Crystal record: Zr3MoIn2C2 (P3m1)

This crystal was modelled from Zr3VIn2C2 (P3m1) by replacing V by Mo.

Method
Structure relaxed by r2SCAN in a DFT program. Relaxed separately: PBEsol and the machine-learned potential PET-MAD-S 1.6.

Computing times, on virtual CPUs of a shared AMD EPYC server
Method | k-points | One run
r2SCAN | 13×13×3 | 91 s on 1 CPU
PBEsol | 13×13×3 | 54 s on 1 CPU
r2SCAN+SOC | 13×13×3 | 4.9 min on 8 CPUs
HSE06 | 11×11×3 | 1.7 min on 6 CPUs
PET-MAD-S 1.6 | n/a | under 1 s on 1 CPU
PBEsol+DMFT (w2dynamics) | 12×12×2 | not given
One run is the wall time to compute the 8-atom cell from scratch, at fixed geometry with those k-points, plus any analysis of its bands, orbitals and charges, which differs between methods. DMFT's k-points and times are for primitive cells, which can have fewer atoms, and one run covers its bands and all the iterations of its loop.

The formation energy's elemental references include diamond-cubic C. The resistivity is only the part that phonons cause in a perfect, ordered crystal, by the Boltzmann equation with harmonic phonons and no thermal expansion. In tests, half of 74 compounds measured 1.1 to 2 times r2SCAN's value, or 1.2 to 2.1 times PBEsol's, in part from their defects. A quarter measured more, carbides often several times as much, and a few about a third less than was computed. The mean over directions is the inverse of the mean conductivity, and is near a polycrystal's value.

Properties
Formation energy (eV/atom): r2SCAN gives −0.660, PBEsol gives −0.613, PET-MAD-S 1.6 gives −0.655
Volume per atom (Å³): r2SCAN gives 17.34, PBEsol gives 16.86, PET-MAD-S 1.6 gives 17.36
Resistivity from phonons at 300 K (mean over directions), in μΩ cm: r2SCAN gives 44.8, PBEsol gives 30.5
Bulk modulus (GPa): PBEsol gives 141, PET-MAD-S 1.6 gives 120

It has no band gap in r2SCAN, and the states at the Fermi level are mainly Zr d and Mo d. It has none in HSE06 either. Dynamical mean-field theory (PBEsol+DMFT in w2dynamics; U = 3.2 eV and J = 0.53 eV on Mo d) describes the paramagnet at 600 K. Such results depend on U and J. The paramagnet is a Fermi liquid. It has a mass enhancement of 1.0 and no large unscreened d moment.

Stability
At 0 K, r2SCAN finds no imaginary vibration in a supercell of 400 atoms.

Structure
The crystal is trigonal, P3m1 (No. 156), with a = 3.306 Å, c = 14.655 Å. Its sites are C 1c (2/3, 1/3, 0.4332), 1c (2/3, 1/3, 0.9181); Mo 1b (1/3, 2/3, 0.8475); Zr 1a (0, 0, 0.0029), 1a (0, 0, 0.3482), 1b (1/3, 2/3, 0.5195); In 1a (0, 0, 0.6914), 1b (1/3, 2/3, 0.1756).